Relaxed structures: Ba2AgLiTe2F2

In Ba2AgLiTe2F2, a fraction x of the Ag atoms was replaced by Na. Every composition used one cell of 16 atoms with 2 of these sites, and the atoms and the lattice relaxed.

Ba2AgLiTe2F2 (P-4m2), relaxed in PBEsol (Quantum ESPRESSO):
{"group": "P-4m2", "cell": {"a": 4.486, "c": 9.554}, "sites": [["Ag", "1a", 0, 0, 0], ["Ba", "2g", 0, 0.5, 0.6483], ["F", "1c", 0.5, 0.5, 0.5], ["F", "1d", 0, 0, 0.5], ["Li", "1b", 0.5, 0.5, 0], ["Te", "2g", 0, 0.5, 0.1784]]}

Ba4NaAgLi2Te4F4 (I-42m), relaxed in PBEsol (Quantum ESPRESSO):
{"group": "I-42m", "cell": {"a": 6.376, "c": 19.542}, "sites": [["Ag", "2b", 0, 0, 0.5], ["Ba", "8i", 0.248, 0.248, 0.6783], ["F", "4d", 0, 0.5, 0.25], ["F", "4e", 0, 0, 0.2484], ["Li", "4c", 0, 0.5, 0], ["Na", "2a", 0, 0, 0], ["Te", "8i", 0.2437, 0.2437, 0.4084]]}

Ba4NaAgLi2Te4F4 (I-42m), relaxed in r2SCAN (VASP):
{"group": "I-42m", "cell": {"a": 6.449, "c": 19.685}, "sites": [["Ag", "2b", 0, 0, 0.5], ["Ba", "8i", 0.2479, 0.2479, 0.6792], ["F", "4d", 0, 0.5, 0.25], ["F", "4e", 0, 0, 0.2485], ["Li", "4c", 0, 0.5, 0], ["Na", "2a", 0, 0, 0], ["Te", "8i", 0.2449, 0.2449, 0.409]]}

Ba2NaLiTe2F2 (P-4m2), relaxed in HSE06 (VASP):
{"group": "P-4m2", "cell": {"a": 4.574, "c": 10.074}, "sites": [["Ba", "2g", 0, 0.5, 0.6386], ["F", "1c", 0.5, 0.5, 0.5], ["F", "1d", 0, 0, 0.5], ["Li", "1b", 0.5, 0.5, 0], ["Na", "1a", 0, 0, 0], ["Te", "2g", 0, 0.5, 0.1854]]}

Ba2NaLiTe2F2 (P-4m2), relaxed in PBEsol (Quantum ESPRESSO):
{"group": "P-4m2", "cell": {"a": 4.544, "c": 9.921}, "sites": [["Ba", "2g", 0, 0.5, 0.6389], ["F", "1c", 0.5, 0.5, 0.5], ["F", "1d", 0, 0, 0.5], ["Li", "1b", 0.5, 0.5, 0], ["Na", "1a", 0, 0, 0], ["Te", "2g", 0, 0.5, 0.1885]]}

Ba2NaLiTe2F2 (P-4m2), relaxed in r2SCAN (VASP):
{"group": "P-4m2", "cell": {"a": 4.593, "c": 9.974}, "sites": [["Ba", "2g", 0, 0.5, 0.6375], ["F", "1c", 0.5, 0.5, 0.5], ["F", "1d", 0, 0, 0.5], ["Li", "1b", 0.5, 0.5, 0], ["Na", "1a", 0, 0, 0], ["Te", "2g", 0, 0.5, 0.1863]]}
